Relaxed structures: KNa2Sb

Hydrostatic pressure was applied to KNa2Sb. The atoms and the lattice relaxed at each pressure.

KNa2Sb (Fm-3m), relaxed in PBEsol (VASP):
{"group": "Fm-3m", "cell": {"a": 7.686}, "sites": [["K", "4b", 0, 0, 0.5], ["Na", "8c", 0.25, 0.25, 0.25], ["Sb", "4a", 0, 0, 0]]}

KNa2Sb (Fm-3m), relaxed in LDA (GPAW):
{"group": "Fm-3m", "cell": {"a": 7.522}, "sites": [["K", "4b", 0, 0, 0.5], ["Na", "8c", 0.25, 0.25, 0.25], ["Sb", "4a", 0, 0, 0]]}

KNa2Sb (Fm-3m), relaxed in rSCAN (GPAW):
{"group": "Fm-3m", "cell": {"a": 7.72}, "sites": [["K", "4b", 0, 0, 0.5], ["Na", "8c", 0.25, 0.25, 0.25], ["Sb", "4a", 0, 0, 0]]}

KNa2Sb (Fm-3m), at 1.5 GPa, relaxed in PBEsol (VASP):
{"group": "Fm-3m", "cell": {"a": 7.524}, "sites": [["K", "4b", 0, 0, 0.5], ["Na", "8c", 0.25, 0.25, 0.25], ["Sb", "4a", 0, 0, 0]]}

KNa2Sb (Fm-3m), at 1.5 GPa, relaxed in LDA (GPAW):
{"group": "Fm-3m", "cell": {"a": 7.383}, "sites": [["K", "4b", 0, 0, 0.5], ["Na", "8c", 0.25, 0.25, 0.25], ["Sb", "4a", 0, 0, 0]]}

KNa2Sb (Fm-3m), at 3 GPa, relaxed in PBEsol (VASP):
{"group": "Fm-3m", "cell": {"a": 7.398}, "sites": [["K", "4b", 0, 0, 0.5], ["Na", "8c", 0.25, 0.25, 0.25], ["Sb", "4a", 0, 0, 0]]}

KNa2Sb (Fm-3m), at 3 GPa, relaxed in LDA (GPAW):
{"group": "Fm-3m", "cell": {"a": 7.271}, "sites": [["K", "4b", 0, 0, 0.5], ["Na", "8c", 0.25, 0.25, 0.25], ["Sb", "4a", 0, 0, 0]]}

KNa2Sb (Fm-3m), at 6 GPa, relaxed in PBEsol (VASP):
{"group": "Fm-3m", "cell": {"a": 7.208}, "sites": [["K", "4b", 0, 0, 0.5], ["Na", "8c", 0.25, 0.25, 0.25], ["Sb", "4a", 0, 0, 0]]}

KNa2Sb (Fm-3m), at 6 GPa, relaxed in LDA (GPAW):
{"group": "Fm-3m", "cell": {"a": 7.098}, "sites": [["K", "4b", 0, 0, 0.5], ["Na", "8c", 0.25, 0.25, 0.25], ["Sb", "4a", 0, 0, 0]]}

KNa2Sb (Fm-3m), at 6 GPa, relaxed in rSCAN (GPAW):
{"group": "Fm-3m", "cell": {"a": 7.243}, "sites": [["K", "4b", 0, 0, 0.5], ["Na", "8c", 0.25, 0.25, 0.25], ["Sb", "4a", 0, 0, 0]]}
